FeNiSeTe (P3m1)

This crystal was built from Fe2SeTe (P-6m2; itself made from FeSe by substitution) by making a 1 + 1 superlattice of Fe and Ni (0001) planes.

How was it computed?
Structure relaxed by PBE in the program VASP. Relaxed separately: the machine-learned potential PET-OMat-S.

Computing times, on virtual CPUs of a shared server
Method | k-points | One run
PBE (VASP) | 11×11×7 | not given
r2SCAN (GPAW) | 11×11×7 | 5.4 min on 8 CPUs
PET-OMat-S | n/a | under 1 s on 1 CPU
One run is the wall time to compute the 4-atom cell from scratch, at fixed geometry with those k-points, plus any analysis of its bands, orbitals and charges, which differs between methods.

A machine-learned potential finds that this structure, once disturbed, distorts and gains at least 13 meV per atom. The density of states is a broadened average over interpolated bands, and can be 20% or more from the value at the Fermi level itself. The spins were started parallel, and another order may lie lower.

Where are the atoms?
The crystal is trigonal (P3m1). Its primitive cell in extended XYZ format, in Å:
4
Lattice="3.8532 0 0 -1.9266 3.3369 0 0 0 5.4433" pbc="T T T"
Ni 0 0 4.127
Fe 0 0 1.266
Se 1.927 1.112 0.009
Te 0 2.225 2.763

What does the calculation predict?
Formation energy (eV/atom): PBE gives −0.058, PET-OMat-S gives −0.049
Spin moment per atom (μB): PBE gives 0.54
Volume per atom (Å³): PBE gives 17.50, PET-OMat-S gives 17.74
Bulk modulus (GPa): PET-OMat-S gives 72
Density of states within 0.4 eV of E_F (states/eV per atom): PBE gives 1.11

It has no band gap in PBE, and the states at the Fermi level are mainly Fe d.

What is known of its stability?
At 0 K, PET-OMat-S finds it unstable, with imaginary vibration in a supercell of 32 atoms (down to 69i cm⁻¹).